ZrNi2Cu3 (P6/mmm)

ZrNi2Cu3 was built from ZrNi2Zn3 (P6/mmm) by replacing Zn by Cu.

r2SCAN: meta-GGA DFT, gave the structure
PBEsol: plane-wave DFT, relaxed for itself

Computing times, on virtual CPUs of a shared AMD EPYC server
Method | k-points | One run
r2SCAN | 8×8×9 | 32 s on 1 CPU
PBEsol | 8×8×9 | 21 s on 1 CPU
r2SCAN+rVV10 | 8×8×9 | 17 s on 1 CPU
HSE06 | 7×7×7 | 39 s on 4 CPUs
One run is the wall time to compute the 6-atom cell from scratch, at fixed geometry with those k-points, plus any analysis of its bands, orbitals and charges, which differs between methods.

The properties listed below are for a state with no moment on Ni. The plasma energy is the unscreened one, from the bands' slopes on the Fermi surface, which was sampled on a fine grid of its own, and not on the k-mesh. It is not the plasmon's energy, which is shifted by transitions between bands. Among metals that have been measured, Drude fits to optical data mostly come within 10% of such values for simple and noble metals. They are up to about 40% lower for transition metals and their compounds, and lower still for strongly correlated ones. The mean over directions is a root mean square, and can be far from the value in any one direction: here the values in the basal plane and along c differ by a factor of up to 1.6. The resistivity is only the part that phonons cause in a perfect, ordered crystal, by the Boltzmann equation with harmonic phonons and no thermal expansion. In tests, half of 74 compounds measured 1.1 to 2 times r2SCAN's value, or 1.2 to 2.1 times PBEsol's, in part from their defects. A quarter measured more, carbides often several times as much, and a few about a third less than was computed. The mean over directions is the inverse of the mean conductivity, and is near a polycrystal's value.

data_ZrNi2Cu3
_symmetry_space_group_name_H-M 'P6/mmm'
_symmetry_Int_Tables_number 191
_cell_length_a 4.738
_cell_length_b 4.738
_cell_length_c 4.038
_cell_angle_alpha 90
_cell_angle_beta 90
_cell_angle_gamma 120
loop_
_atom_site_label
_atom_site_fract_x
_atom_site_fract_y
_atom_site_fract_z
Ni1 0.3333 0.6667 0
Cu1 0 0.5 0.5
Zr1 0 0 0

Property | Method and value
Formation energy (eV/atom) | r2SCAN gives −0.178, PBEsol gives −0.194
Volume per atom (Å³) | r2SCAN gives 13.08, PBEsol gives 12.91
Resistivity from phonons at 300 K (mean over directions), in μΩ cm | r2SCAN gives 13.7, PBEsol gives 14.8
Drude plasma energy (mean over directions), in eV | r2SCAN gives 4.24, PBEsol gives 4.17

It has no band gap in r2SCAN. It has none in HSE06 either.

At 0 K, r2SCAN finds no imaginary vibration in a supercell of 162 atoms, though the machine-learned potential PET-OMat-S finds it unstable, with imaginary vibration in a supercell of 48 atoms (down to 29i cm⁻¹).